Relaxed structures: Bi2Sb4Te9

One point defect at a time was put into Bi2Sb4Te9: Sb vacancy (site 4 of 4); Te vacancy (site 3 of 9). The perfect cell has 45 atoms. Its lattice was held, and the atoms relaxed.

Bi2Sb4Te9 (P3m1), relaxed in rVV10:
{"group": "P3m1", "cell": {"a": 4.424, "c": 30.777}, "sites": [["Bi", "1a", 0, 0, 0.398], ["Bi", "1b", "1/3", "2/3", 0.7335], ["Sb", "1a", 0, 0, 0.6005], ["Sb", "1b", "1/3", "2/3", 0.9361], ["Sb", "1c", "2/3", "1/3", 0.0658], ["Sb", "1c", "2/3", "1/3", 0.265], ["Te", "1a", 0, 0, 0.001], ["Te", "1a", 0, 0, 0.2101], ["Te", "1a", 0, 0, 0.7912], ["Te", "1b", "1/3", "2/3", 0.121], ["Te", "1b", "1/3", "2/3", 0.33], ["Te", "1b", "1/3", "2/3", 0.5456], ["Te", "1c", "2/3", "1/3", 0.4557], ["Te", "1c", "2/3", "1/3", 0.6655], ["Te", "1c", "2/3", "1/3", 0.8809]]}

A neutral Sb vacancy (site 4 of 4) in Bi2Sb4Te9 (P3m1), 45-atom cell, relaxed in r2SCAN+D3(BJ):
{"group": "P31m", "cell": {"a": 7.473, "c": 31.145}, "sites": [["Bi", "1a", 0, 0, 0.7346], ["Bi", "2b", "1/3", "2/3", 0.7354], ["Bi", "3c", 0, 0.3337, 0.3952], ["Sb", "2b", "1/3", "2/3", 0.9339], ["Sb", "3c", 0, 0.3331, 0.6047], ["Sb", "3c", 0, 0.657, 0.0603], ["Sb", "3c", 0, 0.6669, 0.2647], ["Te", "1a", 0, 0, 0.1134], ["Te", "1a", 0, 0, 0.3282], ["Te", "1a", 0, 0, 0.5507], ["Te", "2b", "1/3", "2/3", 0.1172], ["Te", "2b", "1/3", "2/3", 0.3285], ["Te", "2b", "1/3", "2/3", 0.5507], ["Te", "3c", 0, 0.3236, 0.0018], ["Te", "3c", 0, 0.3302, 0.7916], ["Te", "3c", 0, 0.3322, 0.2108], ["Te", "3c", 0, 0.6547, 0.8867], ["Te", "3c", 0, 0.665, 0.6675], ["Te", "3c", 0, 0.667, 0.4518]]}

A neutral Sb vacancy (site 4 of 4) in Bi2Sb4Te9 (P3m1), 45-atom cell, relaxed in rVV10:
{"group": "P31m", "cell": {"a": 7.663, "c": 30.777}, "sites": [["Bi", "1a", 0, 0, 0.7382], ["Bi", "2b", "1/3", "2/3", 0.7376], ["Bi", "3c", 0, 0.3338, 0.3975], ["Sb", "2b", "1/3", "2/3", 0.9301], ["Sb", "3c", 0, 0.333, 0.6031], ["Sb", "3c", 0, 0.6585, 0.0612], ["Sb", "3c", 0, 0.667, 0.2628], ["Te", "1a", 0, 0, 0.1179], ["Te", "1a", 0, 0, 0.3291], ["Te", "1a", 0, 0, 0.5474], ["Te", "2b", "1/3", "2/3", 0.119], ["Te", "2b", "1/3", "2/3", 0.3295], ["Te", "2b", "1/3", "2/3", 0.5475], ["Te", "3c", 0, 0.3285, 0.0006], ["Te", "3c", 0, 0.3317, 0.2075], ["Te", "3c", 0, 0.3342, 0.7956], ["Te", "3c", 0, 0.666, 0.668], ["Te", "3c", 0, 0.667, 0.4558], ["Te", "3c", 0, 0.6709, 0.8824]]}

A neutral Te vacancy (site 3 of 9) in Bi2Sb4Te9 (P3m1), 45-atom cell, relaxed in r2SCAN+D3(BJ):
{"group": "P31m", "cell": {"a": 7.473, "c": 31.145}, "sites": [["Bi", "1a", 0, 0, 0.3961], ["Bi", "2b", "1/3", "2/3", 0.3961], ["Bi", "3c", 0, 0.6684, 0.7324], ["Sb", "1a", 0, 0, 0.603], ["Sb", "2b", "1/3", "2/3", 0.6027], ["Sb", "3c", 0, 0.3345, 0.2664], ["Sb", "3c", 0, 0.3482, 0.0617], ["Sb", "3c", 0, 0.7273, 0.9385], ["Te", "1a", 0, 0, 0.2121], ["Te", "1a", 0, 0, 0.789], ["Te", "2b", "1/3", "2/3", 0.0023], ["Te", "2b", "1/3", "2/3", 0.2131], ["Te", "2b", "1/3", "2/3", 0.7887], ["Te", "3c", 0, 0.3329, 0.4525], ["Te", "3c", 0, 0.3333, 0.6658], ["Te", "3c", 0, 0.3378, 0.885], ["Te", "3c", 0, 0.6509, 0.1165], ["Te", "3c", 0, 0.666, 0.3295], ["Te", "3c", 0, 0.6665, 0.5493]]}

A neutral Te vacancy (site 3 of 9) in Bi2Sb4Te9 (P3m1), 45-atom cell, relaxed in rVV10:
{"group": "P31m", "cell": {"a": 7.663, "c": 30.777}, "sites": [["Bi", "1a", 0, 0, 0.3976], ["Bi", "2b", "1/3", "2/3", 0.3978], ["Bi", "3c", 0, 0.669, 0.7346], ["Sb", "1a", 0, 0, 0.6017], ["Sb", "2b", "1/3", "2/3", 0.6012], ["Sb", "3c", 0, 0.3348, 0.2643], ["Sb", "3c", 0, 0.3506, 0.0632], ["Sb", "3c", 0, 0.7197, 0.9368], ["Te", "1a", 0, 0, 0.2088], ["Te", "1a", 0, 0, 0.7933], ["Te", "2b", "1/3", "2/3", 0.0014], ["Te", "2b", "1/3", "2/3", 0.2094], ["Te", "2b", "1/3", "2/3", 0.7922], ["Te", "3c", 0, 0.3329, 0.4556], ["Te", "3c", 0, 0.3331, 0.6665], ["Te", "3c", 0, 0.3387, 0.8819], ["Te", "3c", 0, 0.659, 0.119], ["Te", "3c", 0, 0.6662, 0.5464], ["Te", "3c", 0, 0.6664, 0.3295]]}
